Relaxed structures: HfZrGe2As2

In HfZrGe2As2, every Ge atom was replaced by Si or Sn. Each began in the structure of HfZrGe2As2, and the atoms and the lattice relaxed within its symmetry.

HfZrGe2As2 (P4mm), relaxed in r2SCAN (VASP):
{"group": "P4mm", "cell": {"a": 3.669, "c": 8.312}, "sites": [["As", "1a", 0, 0, 0.346], ["As", "1b", 0.5, 0.5, 0.1101], ["Ge", "2c", 0, 0.5, 0.732], ["Hf", "1a", 0, 0, 0.0013], ["Zr", "1b", 0.5, 0.5, 0.4604]]}

HfZrGe2As2 (P4mm), relaxed in OFR2 (VASP):
{"group": "P4mm", "cell": {"a": 3.652, "c": 8.254}, "sites": [["As", "1a", 0, 0, 0.3456], ["As", "1b", 0.5, 0.5, 0.1107], ["Ge", "2c", 0, 0.5, 0.732], ["Hf", "1a", 0, 0, 0.001], ["Zr", "1b", 0.5, 0.5, 0.4605]]}

HfZrSi2As2 (P4mm), relaxed in r2SCAN (VASP):
{"group": "P4mm", "cell": {"a": 3.601, "c": 8.285}, "sites": [["As", "1a", 0, 0, 0.3451], ["As", "1b", 0.5, 0.5, 0.1107], ["Hf", "1a", 0, 0, 0.9953], ["Si", "2c", 0, 0.5, 0.7323], ["Zr", "1b", 0.5, 0.5, 0.4661]]}

HfZrSi2As2 (P4mm), relaxed in PBEsol (VASP):
{"group": "P4mm", "cell": {"a": 3.571, "c": 8.22}, "sites": [["As", "1a", 0, 0, 0.3422], ["As", "1b", 0.5, 0.5, 0.1147], ["Hf", "1a", 0, 0, 0.9942], ["Si", "2c", 0, 0.5, 0.7319], ["Zr", "1b", 0.5, 0.5, 0.467]]}

HfZrSi2As2 (P4mm), relaxed in OFR2 (VASP):
{"group": "P4mm", "cell": {"a": 3.587, "c": 8.231}, "sites": [["As", "1a", 0, 0, 0.3445], ["As", "1b", 0.5, 0.5, 0.1117], ["Hf", "1a", 0, 0, 0.9952], ["Si", "2c", 0, 0.5, 0.7322], ["Zr", "1b", 0.5, 0.5, 0.466]]}

HfZrSn2As2 (P4mm), relaxed in PBEsol (VASP):
{"group": "P4mm", "cell": {"a": 3.88, "c": 8.362}, "sites": [["As", "1a", 0, 0, 0.3499], ["As", "1b", 0.5, 0.5, 0.1074], ["Hf", "1a", 0, 0, 0.02], ["Sn", "2c", 0, 0.5, 0.731], ["Zr", "1b", 0.5, 0.5, 0.4425]]}

HfZrSn2As2 (P4mm), relaxed in OFR2 (VASP):
{"group": "P4mm", "cell": {"a": 3.884, "c": 8.403}, "sites": [["As", "1a", 0, 0, 0.3492], ["As", "1b", 0.5, 0.5, 0.1076], ["Hf", "1a", 0, 0, 0.0212], ["Sn", "2c", 0, 0.5, 0.7313], ["Zr", "1b", 0.5, 0.5, 0.4413]]}

HfZrSi2As2 (P4mm), held on the lattice of HfZrGe2As2, relaxed in r2SCAN (VASP):
{"group": "P4mm", "cell": {"a": 3.67, "c": 8.311}, "sites": [["As", "1a", 0, 0, 0.3484], ["As", "1b", 0.5, 0.5, 0.1071], ["Hf", "1a", 0, 0, 0.996], ["Si", "2c", 0, 0.5, 0.7324], ["Zr", "1b", 0.5, 0.5, 0.4656]]}

HfZrSi2As2 (P4mm), held on the lattice of HfZrGe2As2, relaxed in PBEsol (VASP):
{"group": "P4mm", "cell": {"a": 3.644, "c": 8.228}, "sites": [["As", "1a", 0, 0, 0.3471], ["As", "1b", 0.5, 0.5, 0.1096], ["Hf", "1a", 0, 0, 0.9954], ["Si", "2c", 0, 0.5, 0.7318], ["Zr", "1b", 0.5, 0.5, 0.466]]}

HfZrSi2As2 (P4mm), held on the lattice of HfZrGe2As2, relaxed in OFR2 (VASP):
{"group": "P4mm", "cell": {"a": 3.652, "c": 8.254}, "sites": [["As", "1a", 0, 0, 0.3477], ["As", "1b", 0.5, 0.5, 0.1082], ["Hf", "1a", 0, 0, 0.9961], ["Si", "2c", 0, 0.5, 0.7323], ["Zr", "1b", 0.5, 0.5, 0.4653]]}
